Tetragonal TaMoCo from first principles

TaMoCo was derived from WMoCo (Imm2; itself made from W by substitution) by replacing W by Ta.

We optimised the atoms and lattice with plane-wave PBEsol in our DFT code, keeping the symmetry. For comparison we relaxed it with the hybrid HSE06 (our DFT code) and r2SCAN (our DFT code).

Computing times, on virtual CPUs of a shared AMD EPYC server
Method | k-points | One run
PBEsol (our DFT code) | 15×15×15 | 3.1 min on 1 CPU
r2SCAN (our DFT code) | 15×15×15 | 2.5 min on 2 CPUs
r2SCAN-L (VASP) | 15×15×15 | not given
HSE06 (our DFT code) | 12×12×12 | 2.1 min on 12 CPUs
One run is the wall time to compute the 3-atom cell from scratch, at fixed geometry with those k-points, plus any analysis of its bands, orbitals and charges, which differs between methods.

The cell's proportions changed by 30% as it relaxed. A machine-learned potential finds that this structure, once disturbed, distorts and gains at least 28 meV per atom. HSE06 tends to make a metal's bands too wide and its moments too large, so a GGA is often nearer to measurement. The density of states is a broadened average over interpolated bands, and can be 20% or more from the value at the Fermi level itself. Bulk TaMoCo was computed with parallel spins. At its relaxed geometry under PBEsol, the lower of two antiparallel starts ends within 15 meV per magnetic atom, so the true order is left open.

Formation energy (eV/atom): PBEsol gives 0.105
Spin moment per atom (μB): PBEsol gives 0.46, HSE06 gives 0.82, r2SCAN gives 0.74
Volume per atom (Å³): PBEsol gives 14.54
Bulk modulus (GPa): PBEsol gives 227
Density of states at E_F (states/eV per atom): PBEsol gives 1.28, HSE06 gives 0.47, r2SCAN gives 0.68

It has no band gap in PBEsol, and the states at the Fermi level are mainly Co d and Mo d. It has none in HSE06 either. The machine-learned potential SevenNet-0 has no result, as it relaxes the parent to another structure.

At 0 K, PBEsol finds no imaginary vibration at the zone centre. In PBEsol it is unstable against its elements.

data_TaMoCo
_symmetry_space_group_name_H-M 'I4mm'
_symmetry_Int_Tables_number 107
_cell_length_a 3.146
_cell_length_b 3.146
_cell_length_c 8.813
_cell_angle_alpha 90
_cell_angle_beta 90
_cell_angle_gamma 90
loop_
_atom_site_label
_atom_site_fract_x
_atom_site_fract_y
_atom_site_fract_z
Co1 0 0 0.6643
Mo1 0 0 0.007
Ta1 0 0 0.3287